Relaxed structures: Pd4GeSi

Biaxial strain was applied to Pd4GeSi in the (0001) plane. Positive strain is tensile. The atoms and the rest of the lattice relaxed, so that the only stress is the imposed one.

Pd4GeSi (P-6), relaxed in r2SCAN (VASP):
{"group": "P-6", "cell": {"a": 6.586, "c": 6.991}, "sites": [["Ge", "1b", 0, 0, 0.5], ["Ge", "1c", "1/3", "2/3", 0], ["Ge", "1d", "1/3", "2/3", 0.5], ["Pd", "3j", 0.405, 0.072, 0], ["Pd", "3k", 0.4123, 0.073, 0.5], ["Pd", "6l", 0.052, 0.7323, 0.2457], ["Si", "1a", 0, 0, 0], ["Si", "2i", "2/3", "1/3", 0.2485]]}

Pd4GeSi (P-6), -0.75% biaxial strain in the (0001) plane, relaxed in r2SCAN (VASP):
{"group": "P-6", "cell": {"a": 6.538, "c": 7.075}, "sites": [["Ge", "1b", 0, 0, 0.5], ["Ge", "1c", "1/3", "2/3", 0], ["Ge", "1d", "1/3", "2/3", 0.5], ["Pd", "3j", 0.4057, 0.0731, 0], ["Pd", "3k", 0.4129, 0.0739, 0.5], ["Pd", "6l", 0.0525, 0.7328, 0.2459], ["Si", "1a", 0, 0, 0], ["Si", "2i", "2/3", "1/3", 0.2487]]}

Pd4GeSi (P-6), -0.75% biaxial strain in the (0001) plane, relaxed in PBE (VASP):
{"group": "P-6", "cell": {"a": 6.603, "c": 7.082}, "sites": [["Ge", "1b", 0, 0, 0.5], ["Ge", "1c", "1/3", "2/3", 0], ["Ge", "1d", "1/3", "2/3", 0.5], ["Pd", "3j", 0.4052, 0.0732, 0], ["Pd", "3k", 0.4129, 0.0741, 0.5], ["Pd", "6l", 0.0528, 0.7326, 0.2457], ["Si", "1a", 0, 0, 0], ["Si", "2i", "2/3", "1/3", 0.2485]]}

Pd4GeSi (P-6), -1.5% biaxial strain in the (0001) plane, relaxed in r2SCAN (VASP):
{"group": "P-6", "cell": {"a": 6.488, "c": 7.162}, "sites": [["Ge", "1b", 0, 0, 0.5], ["Ge", "1c", "1/3", "2/3", 0], ["Ge", "1d", "1/3", "2/3", 0.5], ["Pd", "3j", 0.4062, 0.074, 0], ["Pd", "3k", 0.4133, 0.0746, 0.5], ["Pd", "6l", 0.053, 0.7332, 0.2462], ["Si", "1a", 0, 0, 0], ["Si", "2i", "2/3", "1/3", 0.2488]]}

Pd4GeSi (P-6), -1.5% biaxial strain in the (0001) plane, relaxed in PBE (VASP):
{"group": "P-6", "cell": {"a": 6.553, "c": 7.171}, "sites": [["Ge", "1b", 0, 0, 0.5], ["Ge", "1c", "1/3", "2/3", 0], ["Ge", "1d", "1/3", "2/3", 0.5], ["Pd", "3j", 0.4058, 0.0743, 0], ["Pd", "3k", 0.4136, 0.075, 0.5], ["Pd", "6l", 0.0534, 0.7332, 0.246], ["Si", "1a", 0, 0, 0], ["Si", "2i", "2/3", "1/3", 0.2486]]}

Pd4GeSi (P-6), -2.25% biaxial strain in the (0001) plane, relaxed in r2SCAN (VASP):
{"group": "P-6", "cell": {"a": 6.439, "c": 7.242}, "sites": [["Ge", "1b", 0, 0, 0.5], ["Ge", "1c", "1/3", "2/3", 0], ["Ge", "1d", "1/3", "2/3", 0.5], ["Pd", "3j", 0.4064, 0.075, 0], ["Pd", "3k", 0.4136, 0.0754, 0.5], ["Pd", "6l", 0.0537, 0.7334, 0.2464], ["Si", "1a", 0, 0, 0], ["Si", "2i", "2/3", "1/3", 0.2489]]}

Pd4GeSi (P-6), -2.25% biaxial strain in the (0001) plane, relaxed in PBE (VASP):
{"group": "P-6", "cell": {"a": 6.503, "c": 7.256}, "sites": [["Ge", "1b", 0, 0, 0.5], ["Ge", "1c", "1/3", "2/3", 0], ["Ge", "1d", "1/3", "2/3", 0.5], ["Pd", "3j", 0.4062, 0.0753, 0], ["Pd", "3k", 0.414, 0.0757, 0.5], ["Pd", "6l", 0.054, 0.7336, 0.2461], ["Si", "1a", 0, 0, 0], ["Si", "2i", "2/3", "1/3", 0.2487]]}

Pd4GeSi (P-6), -2.25% biaxial strain in the (0001) plane, other dimensions held, relaxed in r2SCAN (VASP):
{"group": "P-6", "cell": {"a": 6.439, "c": 6.988}, "sites": [["Ge", "1b", 0, 0, 0.5], ["Ge", "1c", "1/3", "2/3", 0], ["Ge", "1d", "1/3", "2/3", 0.5], ["Pd", "3j", 0.4051, 0.0741, 0], ["Pd", "3k", 0.4121, 0.0746, 0.5], ["Pd", "6l", 0.0557, 0.7323, 0.2465], ["Si", "1a", 0, 0, 0], ["Si", "2i", "2/3", "1/3", 0.2487]]}

Pd4GeSi (P-6), -2.25% biaxial strain in the (0001) plane, other dimensions held, relaxed in PBE (VASP):
{"group": "P-6", "cell": {"a": 6.503, "c": 7.001}, "sites": [["Ge", "1b", 0, 0, 0.5], ["Ge", "1c", "1/3", "2/3", 0], ["Ge", "1d", "1/3", "2/3", 0.5], ["Pd", "3j", 0.4046, 0.0742, 0], ["Pd", "3k", 0.4122, 0.0748, 0.5], ["Pd", "6l", 0.0557, 0.7322, 0.2463], ["Si", "1a", 0, 0, 0], ["Si", "2i", "2/3", "1/3", 0.2485]]}
